Relaxed structures: SnBiSe

In SnBiSe, one Bi atom in 8 (next to 3 Bi and 3 Se) was replaced by In or Pb. All runs used one cell of 24 atoms, in which the atoms and the lattice relaxed.

SnBiSe (P3m1), relaxed in rVV10 (our DFT code):
{"group": "P3m1", "cell": {"a": 4.41, "c": 11.362}, "sites": [["Bi", "1b", "1/3", "2/3", 0.9984], ["Bi", "1c", "2/3", "1/3", 0.8455], ["Se", "1a", 0, 0, 0.6424], ["Se", "1c", "2/3", "1/3", 0.3299], ["Sn", "1a", 0, 0, 0.2071], ["Sn", "1b", "1/3", "2/3", 0.5187]]}

SnBiSe (P3m1), relaxed in LDA (CP2K):
{"group": "P3m1", "cell": {"a": 4.269, "c": 10.859}, "sites": [["Bi", "1a", 0, 0, 0.9983], ["Bi", "1b", "1/3", "2/3", 0.1548], ["Se", "1b", "1/3", "2/3", 0.6675], ["Se", "1c", "2/3", "1/3", 0.3582], ["Sn", "1a", 0, 0, 0.4851], ["Sn", "1c", "2/3", "1/3", 0.794]]}

In substituting for Bi (next to 3 Bi and 3 Se) in SnBiSe (P3m1), 1 in 8, relaxed in r2SCAN+rVV10 (our DFT code):
{"group": "P3m1", "cell": {"a": 8.602, "c": 11.036}, "sites": [["Bi", "1b", "1/3", "2/3", 0.9893], ["Bi", "3d", 0.3003, 0.1501, 0.9999], ["Bi", "3d", 0.5015, 0.003, 0.1423], ["In", "1a", 0, 0, 0.204], ["Se", "1a", 0, 0, 0.6617], ["Se", "1c", "2/3", "1/3", 0.3539], ["Se", "3d", 0.0102, 0.5051, 0.6595], ["Se", "3d", 0.1597, 0.3193, 0.3524], ["Sn", "1b", "1/3", "2/3", 0.4932], ["Sn", "1c", "2/3", "1/3", 0.8593], ["Sn", "3d", 0.1684, 0.3369, 0.785], ["Sn", "3d", 0.337, 0.1685, 0.4843]]}

In substituting for Bi (next to 3 Bi and 3 Se) in SnBiSe (P3m1), 1 in 8, relaxed in rVV10 (our DFT code):
{"group": "P3m1", "cell": {"a": 8.76, "c": 11.271}, "sites": [["Bi", "1b", "1/3", "2/3", 0.9927], ["Bi", "3d", 0.3016, 0.1508, 0.001], ["Bi", "3d", 0.5016, 0.0032, 0.1444], ["In", "1a", 0, 0, 0.2019], ["Se", "1a", 0, 0, 0.661], ["Se", "1c", "2/3", "1/3", 0.3509], ["Se", "3d", 0.0049, 0.5025, 0.6612], ["Se", "3d", 0.1627, 0.3253, 0.3518], ["Sn", "1b", "1/3", "2/3", 0.4914], ["Sn", "1c", "2/3", "1/3", 0.8531], ["Sn", "3d", 0.1679, 0.3359, 0.7854], ["Sn", "3d", 0.3385, 0.1692, 0.483]]}

In substituting for Bi (next to 3 Bi and 3 Se) in SnBiSe (P3m1), 1 in 8, relaxed in LDA (CP2K):
{"group": "P3m1", "cell": {"a": 8.473, "c": 10.818}, "sites": [["Bi", "1b", "1/3", "2/3", 0.9898], ["Bi", "3d", 0.3038, 0.1519, 0.9994], ["Bi", "3d", 0.5013, 0.0026, 0.1458], ["In", "1a", 0, 0, 0.1977], ["Se", "1a", 0, 0, 0.66], ["Se", "1c", "2/3", "1/3", 0.352], ["Se", "3d", 0.0025, 0.5012, 0.6609], ["Se", "3d", 0.1624, 0.3249, 0.3521], ["Sn", "1b", "1/3", "2/3", 0.4918], ["Sn", "1c", "2/3", "1/3", 0.8432], ["Sn", "3d", 0.1677, 0.3354, 0.7883], ["Sn", "3d", 0.3369, 0.1685, 0.4858]]}

Pb substituting for Bi (next to 3 Bi and 3 Se) in SnBiSe (P3m1), 1 in 8, relaxed in r2SCAN+rVV10 (our DFT code):
{"group": "P3m1", "cell": {"a": 8.581, "c": 11.198}, "sites": [["Bi", "1b", "1/3", "2/3", 0.994], ["Bi", "3d", 0.3186, 0.1593, 0.9951], ["Bi", "3d", 0.5022, 0.0043, 0.1435], ["Pb", "1a", 0, 0, 0.1754], ["Se", "1a", 0, 0, 0.6663], ["Se", "1c", "2/3", "1/3", 0.3577], ["Se", "3d", 0.0003, 0.5002, 0.6687], ["Se", "3d", 0.1662, 0.3324, 0.3609], ["Sn", "1b", "1/3", "2/3", 0.4886], ["Sn", "1c", "2/3", "1/3", 0.8205], ["Sn", "3d", 0.1683, 0.3366, 0.7896], ["Sn", "3d", 0.3356, 0.1678, 0.4853]]}

Pb substituting for Bi (next to 3 Bi and 3 Se) in SnBiSe (P3m1), 1 in 8, relaxed in rVV10 (our DFT code):
{"group": "P3m1", "cell": {"a": 8.736, "c": 11.491}, "sites": [["Bi", "1b", "1/3", "2/3", 0.9984], ["Bi", "3d", 0.3185, 0.1592, 0.9987], ["Bi", "3d", 0.5019, 0.0038, 0.1477], ["Pb", "1a", 0, 0, 0.1793], ["Se", "1a", 0, 0, 0.6656], ["Se", "1c", "2/3", "1/3", 0.3547], ["Se", "3d", 0.1676, 0.3352, 0.3581], ["Se", "3d", 0.5009, 0.0019, 0.6678], ["Sn", "1b", "1/3", "2/3", 0.4867], ["Sn", "1c", "2/3", "1/3", 0.8162], ["Sn", "3d", 0.1675, 0.335, 0.7886], ["Sn", "3d", 0.3366, 0.1683, 0.4827]]}

Pb substituting for Bi (next to 3 Bi and 3 Se) in SnBiSe (P3m1), 1 in 8, relaxed in LDA (CP2K):
{"group": "P3m1", "cell": {"a": 8.475, "c": 10.916}, "sites": [["Bi", "1b", "1/3", "2/3", 0.9947], ["Bi", "3d", 0.3193, 0.1596, 0.9968], ["Bi", "3d", 0.5015, 0.003, 0.1485], ["Pb", "1a", 0, 0, 0.1743], ["Se", "1a", 0, 0, 0.6633], ["Se", "1c", "2/3", "1/3", 0.3548], ["Se", "3d", 0.1666, 0.3331, 0.3576], ["Se", "3d", 0.5008, 0.0016, 0.6658], ["Sn", "1b", "1/3", "2/3", 0.4903], ["Sn", "1c", "2/3", "1/3", 0.8183], ["Sn", "3d", 0.168, 0.3359, 0.7911], ["Sn", "3d", 0.3349, 0.1674, 0.4855]]}
